Crystal record: Rb5Cl4I (I4/mmm)

The starting structure is a calculated one from the Alexandria database (agm003653074).

Method
VASP relaxed the cell in r2SCAN, with PBE PAW potentials (Cl, Rb_sv, I), a 450 eV cutoff, Gaussian smearing of 0.02 eV. That geometry also served for the hybrid HSE06 (VASP). A copy was also relaxed with PBEsol (VASP).

Computing times, on virtual CPUs of a shared Intel Xeon server
Method | k-points | One run
r2SCAN (VASP) | 5×5×5 | 4.1 min on 2 CPUs
PBEsol (VASP) | 5×5×5 | 3.2 min on 1 CPU
r2SCAN+rVV10 (VASP) | 5×5×5 | 29 min on 2 CPUs
TASK (VASP) | 5×5×5 | 6.2 min on 1 CPU
HSE06 (VASP) | 3×3×3 | 2.7 min on 12 CPUs
One run is the wall time to compute the 10-atom cell from scratch, at fixed geometry with those k-points, plus any analysis of its bands, orbitals and charges, which differs between methods.

Spin-orbit coupling is left out of the properties listed below, though the crystal holds I. The formation energy's elemental references include the I2 molecule.

Structure
The crystal is tetragonal, I4/mmm (No. 139), with a = 4.832 Å, c = 33.834 Å. Its sites are Cl 4e (0, 0, 0.1030), 4e (0, 0, 0.2977); Rb 2a (0, 0, 0), 4e (0, 0, 0.2008), 4e (0, 0, 0.3937); I 2b (0, 0, 1/2).

Properties
Band gap (eV): r2SCAN gives 4.58, HSE06 gives 5.09, PBEsol gives 3.97
Formation energy (eV/atom): r2SCAN gives −2.112, PBEsol gives −1.885
Volume per atom (Å³): r2SCAN gives 39.50, PBEsol gives 38.22
Bulk modulus (GPa): PBEsol gives 14
Harmonic-mean electron mass (m_e): r2SCAN gives 0.432, PBEsol gives 0.408
Harmonic-mean hole mass (m_e): r2SCAN gives 1.11, PBEsol gives 0.99

In r2SCAN the gap is direct; the valence edge is mainly I p. TASK in the program VASP disagrees on the band gap, giving 7.28 eV.

Stability
At 0 K, PBEsol finds a vibration that is very soft or unstable, though PBEsol in the program Quantum ESPRESSO finds no imaginary vibration at the zone centre.